Relaxed structures: SnGeSe2

Biaxial strain was applied to SnGeSe2 in the (0001) plane. Positive strain is tensile. Indices refer to the conventional cell of the ordered crystal (R-3m). On the cubic axes of the simpler crystal in which Ge and Sn aren't told apart, (0001) is of the type {111}. The atoms and the rest of the lattice relaxed, so that the only stress is the imposed one.

SnGeSe2 (R-3m), -2.4% biaxial strain in the (0001) plane, relaxed in PBE (VASP):
{"group": "R-3m", "cell": {"a": 4.04, "c": 20.818}, "sites": [["Ge", "3a", 0, 0, 0], ["Se", "6c", 0, 0, 0.2562], ["Sn", "3b", 0, 0, 0.5]]}

SnGeSe2 (R-3m), -1.2% biaxial strain in the (0001) plane, relaxed in PBE (VASP):
{"group": "R-3m", "cell": {"a": 4.09, "c": 20.584}, "sites": [["Ge", "3a", 0, 0, 0], ["Se", "6c", 0, 0, 0.256], ["Sn", "3b", 0, 0, 0.5]]}

SnGeSe2 (R-3m), +1.2% biaxial strain in the (0001) plane, relaxed in PBE (VASP):
{"group": "R-3m", "cell": {"a": 4.189, "c": 20.142}, "sites": [["Ge", "3a", 0, 0, 0], ["Se", "6c", 0, 0, 0.2558], ["Sn", "3b", 0, 0, 0.5]]}

SnGeSe2 (R-3m), +2.4% biaxial strain in the (0001) plane, relaxed in PBE (VASP):
{"group": "R-3m", "cell": {"a": 4.239, "c": 19.918}, "sites": [["Ge", "3a", 0, 0, 0], ["Se", "6c", 0, 0, 0.2557], ["Sn", "3b", 0, 0, 0.5]]}

SnGeSe2 (R-3m), +2.4% biaxial strain in the (0001) plane, other dimensions held, relaxed in PBE (VASP):
{"group": "R-3m", "cell": {"a": 4.239, "c": 20.362}, "sites": [["Ge", "3a", 0, 0, 0], ["Se", "6c", 0, 0, 0.2557], ["Sn", "3b", 0, 0, 0.5]]}
